Trigonal Ba2PtNi from first principles

The starting structure is a calculated one from the Alexandria database (agm005676886).

Structure relaxed by PBEsol in our DFT code. Also run on that structure: the hybrid HSE06 (our DFT code) and r2SCAN (VASP). Relaxed separately: the machine-learned potential MACE-MPA-0.

Computing times, on virtual CPUs of a shared AMD EPYC server
Method | k-points | One run
PBEsol (our DFT code) | 10×10×10 | 2.4 min on 1 CPU
r2SCAN (VASP) | 10×10×10 | not given
HSE06 (our DFT code) | 10×10×10 | 5.6 min on 16 CPUs
MACE-MPA-0 | n/a | under 1 s on 1 CPU
One run is the wall time to compute the 4-atom cell from scratch, at fixed geometry with those k-points, plus any analysis of its bands, orbitals and charges, which differs between methods.

The Fermi velocity is from interpolated bands, which at times puts it 10 to 20% too low. HSE06 tends to make a metal's bands too wide and its moments too large, so a GGA is often nearer to measurement. The density of states is a broadened average over interpolated bands, and can be 20% or more from the value at the Fermi level itself. The spins were started parallel, and another order may lie lower.

The crystal is trigonal (R3m). Its primitive cell in fractional coordinates:
a, b, c = 4.32, 4.32, 8.635 Å; α, β, γ = 90°, 104.49°, 120°
Ni 0.1703 0.5852 0.7555
Ba 0.9999 0.9999 0.9998
Ba 0.6733 0.8367 0.51
Pt 0.5031 0.2515 0.7546

Property | Method and value
Formation energy (eV/atom) | PBEsol gives −0.392, MACE-MPA-0 gives −0.416
Spin moment per atom (μB) | PBEsol gives 0.03, HSE06 gives 0.05, r2SCAN gives 0.04
Volume per atom (Å³) | PBEsol gives 33.41, MACE-MPA-0 gives 37.26
Bulk modulus (GPa) | MACE-MPA-0 gives 17
Density of states at E_F (states/eV per atom) | PBEsol gives 0.90, HSE06 gives 0.44, r2SCAN gives 0.59
Highest phonon at Γ (cm⁻¹) | PBEsol gives 190, MACE-MPA-0 gives 119
Mean Fermi velocity (10⁵ m/s) | PBEsol gives 2.1, r2SCAN gives 2.9

It has no band gap in PBEsol. It has none in HSE06 either.

At 0 K, PBEsol finds no imaginary vibration at the zone centre.